Relaxed structures: CrB2

In CrB2, one Cr atom in 8 was replaced by Ti, Fe or Mo. All runs used one cell of 24 atoms, in which the atoms and the lattice relaxed.

Ti substituting for Cr in CrB2 (P6/mmm), 1 in 8, spin-polarized, relaxed in r2SCAN (our DFT code):
{"group": "P6/mmm", "cell": {"a": 5.968, "c": 6.165}, "sites": [["B", "4h", "1/3", "2/3", 0.2521], ["B", "12o", 0.1676, 0.3352, 0.2525], ["Cr", "1b", 0, 0, 0.5], ["Cr", "3f", 0, 0.5, 0], ["Cr", "3g", 0, 0.5, 0.5], ["Ti", "1a", 0, 0, 0]]}

Ti substituting for Cr in CrB2 (P6/mmm), 1 in 8, spin-polarized, relaxed in PBEsol (GPAW) (doubtful):
{"group": "P6/mmm", "cell": {"a": 5.909, "c": 6.006}, "sites": [["B", "4h", "1/3", "2/3", 0.2523], ["B", "12o", 0.1677, 0.3353, 0.2522], ["Cr", "1b", 0, 0, 0.5], ["Cr", "3f", 0, 0.5, 0], ["Cr", "3g", 0, 0.5, 0.5], ["Ti", "1a", 0, 0, 0]]}

Ti substituting for Cr in CrB2 (P6/mmm), 1 in 8, spin-polarized, relaxed in LDA (our DFT code) (doubtful):
{"group": "P6/mmm", "cell": {"a": 5.897, "c": 5.809}, "sites": [["B", "4h", "1/3", "2/3", 0.2529], ["B", "12o", 0.1674, 0.3347, 0.2527], ["Cr", "1b", 0, 0, 0.5], ["Cr", "3f", 0, 0.5, 0], ["Cr", "3g", 0, 0.5, 0.5], ["Ti", "1a", 0, 0, 0]]}
